Relaxed structures: AgInSn

Biaxial strain was applied to AgInSn in the (010) plane. Positive strain is tensile. Indices refer to the conventional cell of the ordered crystal (Cm). The atoms and the rest of the lattice relaxed, so that the only stress is the imposed one.

AgInSn (Cm), relaxed in PBE (GPAW):
{"group": "Cm", "cell": {"a": 11.115, "b": 4.253, "c": 3.128, "beta": 104.84}, "sites": [["Ag", "2a", 0.1674, 0.5, 0.6662], ["In", "2a", 0.319, 0, 0.3143], ["Sn", "2a", 0.0136, 0, 0.0196]]}

AgInSn (Cm), -2% biaxial strain in the (010) plane, relaxed in PBE (GPAW) (doubtful):
{"group": "Cm", "cell": {"a": 10.895, "b": 4.358, "c": 3.066, "beta": 104.89}, "sites": [["Ag", "2a", 0.1676, 0.5, 0.6665], ["In", "2a", 0.3196, 0, 0.3145], ["Sn", "2a", 0.0128, 0, 0.019]]}

AgInSn (Cm), -1% biaxial strain in the (010) plane, relaxed in PBE (GPAW) (doubtful):
{"group": "Cm", "cell": {"a": 11.006, "b": 4.302, "c": 3.097, "beta": 104.89}, "sites": [["Ag", "2a", 0.1676, 0.5, 0.6668], ["In", "2a", 0.3192, 0, 0.315], ["Sn", "2a", 0.0132, 0, 0.0181]]}

AgInSn (Cm), +1% biaxial strain in the (010) plane, relaxed in PBE (GPAW):
{"group": "Cm", "cell": {"a": 11.229, "b": 4.202, "c": 3.16, "beta": 104.89}, "sites": [["Ag", "2a", 0.1671, 0.5, 0.6658], ["In", "2a", 0.319, 0, 0.3145], ["Sn", "2a", 0.0139, 0, 0.0197]]}

AgInSn (Cm), +2% biaxial strain in the (010) plane, relaxed in PBE (GPAW):
{"group": "Cm", "cell": {"a": 11.34, "b": 4.138, "c": 3.191, "beta": 104.89}, "sites": [["Ag", "2a", 0.167, 0.5, 0.6655], ["In", "2a", 0.3187, 0, 0.3144], ["Sn", "2a", 0.0142, 0, 0.0202]]}

AgInSn (Cm), +2% biaxial strain in the (010) plane, other dimensions held, relaxed in PBE (GPAW) (doubtful):
{"group": "Cm", "cell": {"a": 11.34, "b": 4.253, "c": 3.191, "beta": 104.89}, "sites": [["Ag", "2a", 0.1659, 0.5, 0.6637], ["In", "2a", 0.3186, 0, 0.3131], ["Sn", "2a", 0.0154, 0, 0.0232]]}
